Computed properties of Sr4In2Au6Sn3Ge5 (Fmm2)

Sr4In2Au6Sn3Ge5 was modelled from Sr2InAu3Sn4 (P-4m2) by replacing 62.5% of the Sn by Ge in an ordered pattern.

r2SCAN: meta-GGA DFT (our DFT code), gave the structure
HSE06: hybrid DFT (our DFT code), relaxed for itself
PBEsol: plane-wave DFT (our DFT code), relaxed for itself
PET-OMAD-S: machine-learned potential, relaxed for itself

Computing times, on virtual CPUs of a shared AMD EPYC server
Method | k-points | One run
r2SCAN (our DFT code) | 5×5×5 | 3.1 min on 2 CPUs
r2SCAN (VASP) | 5×5×5 | not given
PBEsol (our DFT code) | 5×5×5 | 2.2 min on 2 CPUs
r2SCAN+SOC (our DFT code) | 5×5×5 | 4 min on 8 CPUs
HSE06 (our DFT code) | 5×5×5 | 1.9 min on 16 CPUs
PET-OMAD-S | n/a | under 1 s on 1 CPU
One run is the wall time to compute the 20-atom cell from scratch, at fixed geometry with those k-points, plus any analysis of its bands, orbitals and charges, which differs between methods.

HSE06 tends to make a metal's bands too wide and its moments too large, so a GGA is often nearer to measurement. The density of states is a broadened average over interpolated bands, and can be 20% or more from the value at the Fermi level itself.

data_Sr4In2Au6Sn3Ge5
_symmetry_space_group_name_H-M 'Fmm2'
_symmetry_Int_Tables_number 42
_cell_length_a 8.91
_cell_length_b 9.041
_cell_length_c 23.303
_cell_angle_alpha 90
_cell_angle_beta 90
_cell_angle_gamma 90
loop_
_atom_site_label
_atom_site_fract_x
_atom_site_fract_y
_atom_site_fract_z
Sr1 0.25 0.25 0.1228
Sr2 0 0 0.8725
Sr3 0 0 0.3764
In1 0 0.2377 0.2519
Ge1 0 0.2502 0.5
Sn1 0.2526 0 0.498
Ge2 0.25 0.25 0.3215
Ge3 0 0 0.1779
Sn2 0 0 0.6818
Au1 0.2386 0 0.2538
Au2 0.25 0.25 0.4293
Au3 0 0 0.0701
Au4 0 0 0.5669

Property | r2SCAN | HSE06 | PBEsol | PET-OMAD-S
Formation energy (eV/atom) | −0.512 | −0.480 | −0.517 | −0.513
Volume per atom (Å³) | 23.46 | 23.50 | 22.95 | 22.91
Bulk modulus (GPa) | n/a | n/a | n/a | 68
Density of states within 0.4 eV of E_F (states/eV per atom) | 0.27 | 0.23 | 0.29 | n/a

It has no band gap in r2SCAN. It has none in HSE06 either.

At 0 K, PET-OMAD-S finds no imaginary vibration in a supercell of 80 atoms. Its r2SCAN energy of mixing from Sr2InAu3Sn4 and Sr2InAu3Ge4 in the P-4m2 structure is +5 meV/atom.